Relaxed structures: BaTiO3

The amount of Cl in BaTiO3 was varied, by putting it in place of one O atom (next to 2 Ti) in cells of 30, 20 and 10 atoms. In each cell the atoms and the lattice relaxed.

Cl substituting for O (next to 2 Ti) in BaTiO3 (Amm2), 5.56% Cl, spin-polarized, relaxed in PBE (Quantum ESPRESSO):
30
Lattice="4.3081 -0.0683 5.7187 4.3057 0.0592 -5.717 -0.0089 8.5282 2.7642" pbc="T T T"
Cl 4.3 0.041 -2.893
Ba 4.29 3.027 -2.875
O 4.119 5.765 -2.92
O 2.066 1.475 -1.484
O 6.598 1.476 -1.476
O 4.483 2.817 -0.101
Ti 6.324 2.727 0.045
Ti 1.968 2.756 0.037
Ba 4.359 5.529 -0.049
O 2.014 7.163 1.24
O 6.526 7.165 1.22
O 2.23 1.457 1.35
O 2.159 4.289 1.288
O 6.465 4.261 1.298
O 6.406 1.419 1.36
O 4.184 5.688 2.694
O 4.302 -0.018 2.821
Ba 4.283 2.866 2.84
Ti 2.34 5.651 2.841
Ba 4.281 8.501 2.832
Ti 6.58 5.637 2.883
O 2.167 4.313 4.115
O 6.437 4.275 4.148
O 2.225 7.118 4.096
O 6.322 7.093 4.109
O 4.433 2.765 5.73
Ba 4.317 5.524 5.675
Ti 2.404 8.434 5.673
Ti 6.18 8.43 5.683
Ba 4.278 8.43 8.398

Cl substituting for O (next to 2 Ti) in BaTiO3 (Amm2), 8.33% Cl, spin-polarized, relaxed in PBE (Quantum ESPRESSO):
20
Lattice="-4.3666 -5.7046 0.0125 -4.3666 5.7046 0.0125 -4.3496 0 -5.6945" pbc="T T T"
Ti -6.725 -2.829 -5.618
Ba -8.802 0.007 -5.59
Ti -6.725 2.843 -5.618
O -10.814 -1.436 -4.302
O -6.608 -1.421 -4.31
O -10.814 1.45 -4.302
O -6.608 1.434 -4.31
Ba -4.436 -2.92 -2.819
Ti -10.661 0.007 -2.764
O -8.728 0.007 -2.835
Ti -6.809 0.007 -2.761
Cl -4.352 0.007 -2.843
Ba -4.436 2.934 -2.819
O -6.435 -4.276 -1.453
O -6.637 -1.403 -1.474
O -6.637 1.416 -1.474
O -6.435 4.29 -1.453
Ba -0.069 0.007 -0.061
O -4.206 -2.845 0.004
O -4.206 2.858 0.004

Cl substituting for O (next to 2 Ti) in BaTiO3 (Amm2), 16.7% Cl, relaxed in PBE (Quantum ESPRESSO):
10
Lattice="4.3997 -2.8957 -2.9007 -4.3997 -2.8957 -2.9007 4.3997 2.8957 -2.9007" pbc="T T T"
O 0 -2.896 -5.782
Ba 4.4 0 -5.753
Ti 1.952 -2.896 -5.708
O 2.207 -4.322 -4.434
O 2.207 -1.47 -4.434
Cl 0 0 -2.993
Ti 2.447 0 -2.807
O 2.193 -1.426 -1.534
O 2.193 1.426 -1.534
Ba 0 0 -0.064
